Relaxed structures: Ba3Hg10In

In Ba3Hg10In, one Hg atom in 20 (10-fold site) was replaced by Ag, Sn or Au. All runs used one cell of 28 atoms, in which the atoms and the lattice relaxed.

Ba3Hg10In (C2/m), relaxed in r2SCAN:
{"group": "C2/m", "cell": {"a": 16.109, "b": 10.022, "c": 5.272, "beta": 108.95}, "sites": [["Ba", "2a", 0, 0, 0], ["Ba", "4i", 0.2017, 0.5, 0.702], ["Hg", "4h", 0, 0.317, 0.5], ["Hg", "8j", 0.1416, 0.2867, 0.1425], ["Hg", "8j", 0.1608, 0.1439, 0.6612], ["In", "2b", 0, 0.5, 0]]}

Ba3Hg10In (C2/m), relaxed in PBEsol:
{"group": "C2/m", "cell": {"a": 15.79, "b": 9.897, "c": 5.171, "beta": 108.83}, "sites": [["Ba", "2a", 0, 0, 0], ["Ba", "4i", 0.2024, 0.5, 0.7029], ["Hg", "4h", 0, 0.3178, 0.5], ["Hg", "8j", 0.1414, 0.2875, 0.143], ["Hg", "8j", 0.161, 0.1441, 0.6622], ["In", "2b", 0, 0.5, 0]]}

Ba3Hg10In (C2/m), relaxed in HSE06:
{"group": "C2/m", "cell": {"a": 16.191, "b": 10.06, "c": 5.285, "beta": 108.96}, "sites": [["Ba", "2a", 0, 0, 0], ["Ba", "4i", 0.2012, 0.5, 0.7013], ["Hg", "4h", 0, 0.316, 0.5], ["Hg", "8j", 0.1414, 0.2874, 0.1423], ["Hg", "8j", 0.1614, 0.144, 0.6618], ["In", "2b", 0, 0.5, 0]]}

Ag substituting for Hg (10-fold site) in Ba3Hg10In (C2/m), 1 in 20, relaxed in r2SCAN:
28
Lattice="-2.6232 5.04 7.5824 -2.6234 -5.0577 7.5938 10.4305 0.0003 -0.0216" pbc="T T T"
Hg 2.593 -1.417 2.419
Hg 7.815 -1.414 2.428
Hg 2.696 1.482 2.453
Hg 7.716 1.488 2.462
Ba -0.005 -0.006 4.531
Ba 5.206 -0.03 4.542
Hg 2.6 -2.168 5.414
Hg 7.823 -2.169 5.426
Hg 2.605 2.125 5.49
Hg 7.813 2.118 5.489
Hg 5.232 1.957 7.522
Ba 2.605 -5.025 7.598
Ba 7.786 -5.03 7.569
Hg 0.102 -1.883 7.617
Hg 5.094 -1.897 7.609
In -2.628 -0.1 7.616
In 2.603 -0.023 7.623
Hg -0.047 1.845 7.585
Ag 2.581 -2.147 9.629
Hg -2.632 2.145 9.695
Hg 2.577 2.161 9.693
Hg -2.635 -2.21 9.783
Ba -0.023 -0.021 10.632
Ba 5.19 0.001 10.6
Hg 2.587 -1.502 12.529
Hg -2.639 1.43 12.74
Hg 2.597 1.405 12.727
Hg -2.635 -1.455 12.756

Ag substituting for Hg (10-fold site) in Ba3Hg10In (C2/m), 1 in 20, relaxed in PBEsol:
28
Lattice="-2.5744 4.9743 7.4521 -2.5764 -4.9914 7.4625 10.2066 0.0021 -0.0328" pbc="T T T"
Hg 2.53 -1.395 2.387
Hg 7.64 -1.396 2.388
Hg 2.628 1.467 2.423
Hg 7.548 1.471 2.429
Ba -0.01 -0.003 4.445
Ba 5.091 -0.027 4.45
Hg 2.542 -2.13 5.333
Hg 7.651 -2.135 5.333
Hg 2.547 2.099 5.388
Hg 7.644 2.09 5.389
Ba 7.61 -4.97 7.427
Hg 5.101 1.921 7.391
Ba 2.539 -4.96 7.464
Hg 0.073 -1.861 7.479
Hg 4.998 -1.888 7.466
In -2.582 -0.08 7.487
In 2.546 -0.01 7.481
Hg -0.043 1.83 7.453
Ag 2.509 -2.113 9.431
Hg -2.59 2.115 9.527
Hg 2.507 2.133 9.525
Hg -2.595 -2.177 9.599
Ba -0.035 -0.017 10.446
Ba 5.063 0.001 10.411
Hg 2.52 -1.491 12.299
Hg -2.589 -1.439 12.517
Hg -2.591 1.41 12.503
Hg 2.527 1.381 12.486

Ag substituting for Hg (10-fold site) in Ba3Hg10In (C2/m), 1 in 20, relaxed in HSE06:
28
Lattice="-2.6154 5.0648 7.6264 -2.6155 -5.0822 7.6378 10.4303 0.0002 -0.011" pbc="T T T"
Hg 2.595 -1.426 2.459
Hg 7.819 -1.424 2.464
Hg 2.689 1.487 2.478
Hg 7.725 1.492 2.5
Ba -0.002 -0.007 4.571
Ba 5.208 -0.033 4.581
Hg 2.606 -2.175 5.474
Hg 7.828 -2.175 5.481
Hg 2.611 2.131 5.519
Hg 7.815 2.124 5.535
Ba 2.613 -5.06 7.646
Ba 7.798 -5.057 7.623
Hg -0.032 1.882 7.629
Hg 5.232 1.968 7.58
Hg 0.096 -1.904 7.665
Hg 5.121 -1.922 7.664
In -2.616 -0.087 7.659
In 2.614 -0.009 7.658
Ag 2.59 -2.149 9.668
Hg -2.621 2.152 9.745
Hg -2.628 -2.21 9.827
Hg 2.586 2.164 9.753
Ba -0.01 -0.016 10.685
Ba 5.2 0.002 10.664
Hg 2.596 -1.514 12.609
Hg -2.622 -1.464 12.807
Hg -2.623 1.435 12.808
Hg 2.607 1.407 12.802

Sn substituting for Hg (10-fold site) in Ba3Hg10In (C2/m), 1 in 20, relaxed in r2SCAN:
28
Lattice="-2.6208 5.1094 7.6416 -2.6237 -4.9998 7.5701 10.4881 0.0033 -0.0001" pbc="T T T"
Ba 10.46 0.013 0.019
Hg 2.6 -1.436 2.436
Hg 7.87 -1.436 2.427
Hg 2.605 1.443 2.4
Hg 7.869 1.449 2.448
Ba -0.006 0.064 4.516
Ba 5.249 0.006 4.562
Hg 7.874 -2.134 5.438
Hg 2.629 2.187 5.422
Hg 2.624 -2.134 5.475
Hg 7.868 2.251 5.471
Hg 5.333 -1.769 7.587
Hg -0.075 -1.731 7.568
In 2.624 0.018 7.624
In -2.62 0.117 7.615
Hg 0.036 1.893 7.625
Hg 5.207 1.923 7.607
Ba 2.649 5.029 7.604
Sn 2.617 -2.209 9.737
Hg -2.629 -2.062 9.779
Hg -2.62 2.261 9.771
Hg 2.605 2.269 9.82
Ba 0 0.098 10.686
Ba 5.24 0.116 10.663
Hg 2.637 -1.368 12.677
Hg -2.625 -1.343 12.769
Hg 2.617 1.511 12.849
Hg -2.603 1.552 12.798

Sn substituting for Hg (10-fold site) in Ba3Hg10In (C2/m), 1 in 20, relaxed in PBEsol:
28
Lattice="-2.5669 5.0352 7.4838 -2.5712 -4.9344 7.4181 10.3068 0.0047 0.0106" pbc="T T T"
Ba 10.29 0.009 0.023
Hg 2.565 -1.427 2.416
Hg 7.735 -1.42 2.393
Hg 2.566 1.415 2.351
Hg 7.745 1.427 2.413
Ba 0.004 0.057 4.426
Ba 5.158 0.011 4.466
Hg 7.741 -2.088 5.349
Hg 2.587 2.162 5.286
Hg 2.585 -2.103 5.402
Hg 7.737 2.203 5.363
Hg -0.027 -1.704 7.424
Hg 5.191 -1.74 7.445
In 2.583 0.089 7.463
In 7.73 0.088 7.47
Hg 0.005 1.867 7.473
Hg 5.154 1.894 7.454
Ba 2.605 4.921 7.458
Sn 2.587 -2.162 9.519
Hg -2.569 -2.053 9.566
Hg -2.563 2.215 9.574
Hg 2.577 2.221 9.645
Ba 0.008 0.096 10.477
Ba 5.17 0.112 10.464
Hg 2.598 -1.353 12.42
Hg -2.567 -1.334 12.5
Hg -2.551 1.526 12.539
Hg 2.594 1.488 12.591

Sn substituting for Hg (10-fold site) in Ba3Hg10In (C2/m), 1 in 20, relaxed in HSE06:
28
Lattice="-2.6287 5.1226 7.6799 -2.6328 -5.0011 7.5999 10.5266 0.0045 0.0014" pbc="T T T"
Hg 7.897 -1.444 2.446
Hg 2.62 1.448 2.422
Hg 2.608 -1.442 2.459
Hg 7.895 1.451 2.463
Ba -0.003 0.073 4.537
Ba 5.266 0.021 4.587
Hg 2.636 -2.124 5.503
Hg 7.901 -2.115 5.466
Hg 2.64 2.203 5.462
Hg 7.898 2.254 5.5
Ba 7.867 -4.984 7.614
Hg 5.334 -1.774 7.617
Hg -0.055 -1.741 7.598
In -2.627 0.107 7.649
Hg 5.238 1.934 7.641
In 2.634 0.026 7.667
Hg 0.028 1.91 7.66
Ba 2.655 5.058 7.656
Sn 2.629 -2.199 9.791
Hg -2.637 -2.061 9.818
Hg -2.629 2.263 9.804
Hg 2.617 2.275 9.86
Ba 0.006 0.102 10.727
Ba 5.258 0.118 10.708
Hg 2.65 -1.356 12.728
Hg -2.635 -1.335 12.816
Hg -2.613 1.571 12.84
Hg 2.633 1.528 12.899

Au substituting for Hg (10-fold site) in Ba3Hg10In (C2/m), 1 in 20, relaxed in r2SCAN:
28
Lattice="-2.6312 5.0119 7.5953 -2.6285 -5.0294 7.6075 10.4827 -0.0028 -0.0127" pbc="T T T"
Hg 2.611 -1.423 2.394
Hg 7.861 -1.429 2.425
Hg 2.675 1.479 2.496
Hg 7.795 1.477 2.457
Ba -0.004 0.002 4.519
Ba 5.239 0.007 4.524
Hg 2.62 -2.124 5.344
Hg 7.859 -2.158 5.4
Hg 7.867 2.131 5.495
Hg 2.611 2.105 5.62
Ba 7.827 -4.999 7.595
Hg -0.056 -1.887 7.592
Hg 5.289 -1.888 7.579
In -2.629 -0.034 7.603
Hg 0.035 1.799 7.596
Hg 5.195 1.843 7.579
Ba 2.61 -4.793 7.669
In 2.619 -0.228 7.684
Hg 2.605 2.153 9.618
Hg -2.636 2.117 9.713
Au 2.598 -2.153 9.796
Hg -2.629 -2.149 9.791
Ba 5.18 -0.048 10.634
Ba 0.033 -0.05 10.653
Hg 2.6 -1.477 12.704
Hg -2.63 1.423 12.72
Hg 2.6 1.426 12.693
Hg -2.624 -1.449 12.779

Au substituting for Hg (10-fold site) in Ba3Hg10In (C2/m), 1 in 20, relaxed in PBEsol:
28
Lattice="-2.5794 4.9571 7.4534 -2.5801 -4.9741 7.464 10.2484 0.0008 -0.0243" pbc="T T T"
Hg 2.544 -1.401 2.363
Hg 7.679 -1.408 2.378
Hg 7.619 1.463 2.418
Hg 2.608 1.464 2.457
Ba -0.009 0 4.431
Ba 5.12 0.002 4.426
Hg 2.56 -2.099 5.275
Hg 7.681 -2.127 5.311
Hg 7.689 2.102 5.385
Hg 2.552 2.085 5.479
Ba 7.642 -4.948 7.44
Hg 5.118 -1.871 7.436
Hg 5.088 1.838 7.423
Ba 2.544 -4.789 7.513
Hg -0.018 -1.867 7.459
In 2.552 -0.144 7.516
In -2.581 -0.041 7.463
Hg 0.004 1.793 7.453
Au 2.525 -2.12 9.543
Hg -2.592 2.088 9.532
Hg 2.531 2.13 9.461
Hg -2.586 -2.128 9.59
Ba 5.058 -0.039 10.428
Ba 0.012 -0.043 10.455
Hg 2.531 -1.471 12.419
Hg -2.578 -1.433 12.526
Hg -2.585 1.406 12.482
Hg 2.537 1.401 12.452

Au substituting for Hg (10-fold site) in Ba3Hg10In (C2/m), 1 in 20, relaxed in HSE06:
28
Lattice="-2.6242 5.0445 7.6282 -2.6207 -5.0622 7.6408 10.4762 -0.0037 -0.0048" pbc="T T T"
Hg 2.613 -1.433 2.428
Hg 7.854 -1.437 2.455
Hg 2.677 1.487 2.522
Hg 7.787 1.486 2.489
Ba -0.001 0.001 4.552
Ba 5.237 0.001 4.564
Hg 7.858 -2.168 5.448
Hg 2.622 -2.135 5.393
Hg 7.865 2.132 5.534
Hg 2.614 2.115 5.654
Ba 7.831 -5.034 7.635
Hg -0.025 -1.916 7.631
Hg 5.275 -1.917 7.624
In -2.615 -0.041 7.636
Hg 0.028 1.833 7.632
Hg 5.211 1.876 7.615
Ba 2.617 -4.835 7.708
In 2.626 -0.201 7.714
Hg -2.629 2.125 9.745
Hg 2.609 2.159 9.663
Hg -2.62 -2.158 9.819
Au 2.6 -2.155 9.811
Ba 0.04 -0.046 10.691
Ba 5.187 -0.047 10.676
Hg 2.608 -1.496 12.732
Hg -2.614 -1.459 12.82
Hg -2.622 1.43 12.769
Hg 2.609 1.426 12.752
